Relaxed structures: SrAl2Si2

In SrAl2Si2, every Sr atom was replaced by Ca or Y. Each began in the structure of SrAl2Si2, and the atoms and the lattice relaxed within its symmetry.

CaAl2Si2 (P-3m1), relaxed in PBEsol (GPAW):
{"group": "P-3m1", "cell": {"a": 4.134, "c": 6.994}, "sites": [["Al", "2d", "1/3", "2/3", 0.6309], ["Ca", "1a", 0, 0, 0], ["Si", "2d", "1/3", "2/3", 0.261]]}

CaAl2Si2 (P-3m1), relaxed in SCAN (GPAW):
{"group": "P-3m1", "cell": {"a": 4.138, "c": 7.091}, "sites": [["Al", "2d", "1/3", "2/3", 0.6306], ["Ca", "1a", 0, 0, 0], ["Si", "2d", "1/3", "2/3", 0.2664]]}

YAl2Si2 (P-3m1), relaxed in PBEsol (GPAW):
{"group": "P-3m1", "cell": {"a": 4.179, "c": 6.493}, "sites": [["Al", "2d", "1/3", "2/3", 0.6454], ["Si", "2d", "1/3", "2/3", 0.2571], ["Y", "1a", 0, 0, 0]]}

YAl2Si2 (P-3m1), relaxed in SCAN (GPAW):
{"group": "P-3m1", "cell": {"a": 4.182, "c": 6.579}, "sites": [["Al", "2d", "1/3", "2/3", 0.6445], ["Si", "2d", "1/3", "2/3", 0.2622], ["Y", "1a", 0, 0, 0]]}

CaAl2Si2 (P-3m1), held on the lattice of SrAl2Si2, relaxed in PBEsol (GPAW):
{"group": "P-3m1", "cell": {"a": 4.179, "c": 7.344}, "sites": [["Al", "2d", "1/3", "2/3", 0.6274], ["Ca", "1a", 0, 0, 0], ["Si", "2d", "1/3", "2/3", 0.2678]]}

CaAl2Si2 (P-3m1), held on the lattice of SrAl2Si2, relaxed in SCAN (GPAW):
{"group": "P-3m1", "cell": {"a": 4.188, "c": 7.431}, "sites": [["Al", "2d", "1/3", "2/3", 0.6282], ["Ca", "1a", 0, 0, 0], ["Si", "2d", "1/3", "2/3", 0.2724]]}
